Relaxed structures: CaCd2Sb2

Films of CaCd2Sb2 with (10-11) faces were cut to different thicknesses. Each has the bulk's composition, and bare surfaces. The in-plane lattice was held at the bulk's, and all atoms relaxed.

The (10-11) surface of CaCd2Sb2 (P-3m1), 7.1 Å film, relaxed in PBEsol (GPAW):
10
Lattice="4.6258 0 0 -2.3129 8.4851 0 0 0 19.5982" pbc="T T F"
Sb 0 8.016 6.245
Cd 2.313 8.002 7.811
Cd 0 5.936 8.045
Ca 2.313 1.722 8.529
Sb 2.313 4.785 9.175
Sb 0 0.903 10.423
Ca 0 3.966 11.069
Cd 0 8.237 11.554
Cd 2.313 6.171 11.788
Sb 0 6.157 13.353

The (10-11) surface of CaCd2Sb2 (P-3m1), 10.6 Å film, relaxed in PBEsol (GPAW):
15
Lattice="4.6258 0 0 -2.3129 8.4851 0 0 0 23.1385" pbc="T T F"
Sb 0 7.749 6.269
Cd 2.313 7.746 7.802
Cd 0 5.722 8.179
Ca 2.313 1.651 8.346
Sb 2.313 4.575 9.344
Sb 0 0.899 10.235
Cd 2.313 6.676 11.22
Ca 0 3.792 11.569
Cd 2.313 0.909 11.918
Sb 0 6.685 12.903
Sb 2.313 3.01 13.795
Ca 2.313 5.934 14.792
Cd 0 1.862 14.959
Cd 0 8.324 15.336
Sb 2.313 8.321 16.869

The (10-11) surface of CaCd2Sb2 (P-3m1), 14.2 Å film, relaxed in PBEsol (GPAW):
20
Lattice="4.6258 0 0 -2.3129 8.4851 0 0 0 26.6789" pbc="T T F"
Sb 0 7.817 6.226
Cd 2.313 7.804 7.75
Cd 0 5.808 8.16
Ca 2.313 1.679 8.375
Sb 2.313 4.658 9.326
Sb 0 0.838 10.232
Ca 0 3.791 11.443
Cd 2.313 6.615 11.406
Cd 2.313 0.675 11.856
Sb 0 6.514 13.095
Sb 2.313 2.967 13.584
Cd 2.313 0.32 14.823
Ca 2.313 5.69 15.236
Cd 0 2.865 15.273
Sb 0 0.157 16.447
Sb 0 4.822 17.353
Ca 0 7.801 18.304
Cd 2.313 3.673 18.519
Cd 0 1.677 18.929
Sb 2.313 1.663 20.453
